Relaxed structures: Fe2PtNi

Films of Fe2PtNi with (100) faces were cut to different thicknesses. Each has the bulk's composition, and bare surfaces. Indices refer to the conventional cell of the ordered crystal (I4/mmm). On the tetragonal axes of the simpler crystal in which Ni and Pt aren't told apart, (100) is of the type {110}. The in-plane lattice was held at the bulk's, and all atoms relaxed.

The (100) surface of Fe2PtNi (I4/mmm), 3.6 Å film, spin-polarized, relaxed in r2SCAN:
8
Lattice="3.6886 0 0 0 7.401 0 0 0 14.8167" pbc="T T F"
Pt 1.844 0 6.325
Fe 0 2.033 6.527
Fe 0 5.368 6.527
Ni 1.844 3.7 6.796
Ni 0 0 8.021
Fe 1.844 1.668 8.29
Fe 1.844 5.733 8.29
Pt 0 3.7 8.491

The (100) surface of Fe2PtNi (I4/mmm), 3.6 Å film, spin-polarized, relaxed in PBEsol:
8
Lattice="3.6338 0 0 0 7.352 0 0 0 14.8167" pbc="T T F"
Pt 1.817 0 6.418
Fe 0 1.914 6.579
Fe 0 5.438 6.579
Ni 1.817 3.676 6.687
Ni 0 0 8.129
Fe 1.817 1.762 8.237
Fe 1.817 5.59 8.237
Pt 0 3.676 8.399

The (100) surface of Fe2PtNi (I4/mmm), 5.5 Å film, spin-polarized, relaxed in r2SCAN:
12
Lattice="3.6886 0 0 0 7.401 0 0 0 16.6334" pbc="T T F"
Pt 1.844 0 6.494
Fe 0 1.868 6.483
Fe 0 5.533 6.483
Ni 1.844 3.7 6.557
Ni 0 0 8.317
Fe 1.844 1.831 8.317
Pt 0 3.7 8.317
Fe 1.844 5.57 8.317
Pt 1.844 0 10.139
Ni 1.844 3.7 10.076
Fe 0 1.868 10.15
Fe 0 5.533 10.15

The (100) surface of Fe2PtNi (I4/mmm), 5.5 Å film, spin-polarized, relaxed in PBEsol:
12
Lattice="3.6338 0 0 0 7.352 0 0 0 16.6334" pbc="T T F"
Pt 1.817 0 6.505
Fe 0 1.843 6.555
Ni 1.817 3.676 6.58
Fe 0 5.509 6.555
Ni 0 0 8.317
Fe 1.817 1.818 8.317
Pt 0 3.676 8.317
Fe 1.817 5.534 8.317
Pt 1.817 0 10.128
Fe 0 1.843 10.078
Ni 1.817 3.676 10.053
Fe 0 5.509 10.078

The (100) surface of Fe2PtNi (I4/mmm), 7.3 Å film, spin-polarized, relaxed in r2SCAN:
16
Lattice="3.6886 0 0 0 7.401 0 0 0 18.4501" pbc="T T F"
Pt 1.844 0 6.445
Fe 0 1.937 6.461
Fe 0 5.464 6.461
Ni 1.844 3.7 6.59
Ni 0 0 8.23
Fe 1.844 1.85 8.276
Fe 1.844 5.551 8.276
Pt 0 3.7 8.363
Pt 1.844 0 10.087
Fe 0 1.851 10.174
Ni 1.844 3.7 10.22
Fe 0 5.55 10.174
Ni 0 0 11.86
Fe 1.844 1.763 11.989
Pt 0 3.7 12.005
Fe 1.844 5.638 11.989

The (100) surface of Fe2PtNi (I4/mmm), 7.3 Å film, spin-polarized, relaxed in PBEsol:
16
Lattice="3.6338 0 0 0 7.352 0 0 0 18.4501" pbc="T T F"
Pt 1.817 0 6.496
Fe 0 1.854 6.561
Ni 1.817 3.676 6.602
Fe 0 5.498 6.561
Ni 0 0 8.285
Fe 1.817 1.833 8.297
Pt 0 3.676 8.342
Fe 1.817 5.519 8.297
Pt 1.817 0 10.108
Fe 0 1.843 10.153
Ni 1.817 3.676 10.165
Fe 0 5.509 10.153
Ni 0 0 11.848
Fe 1.817 1.822 11.889
Fe 1.817 5.53 11.889
Pt 0 3.676 11.954
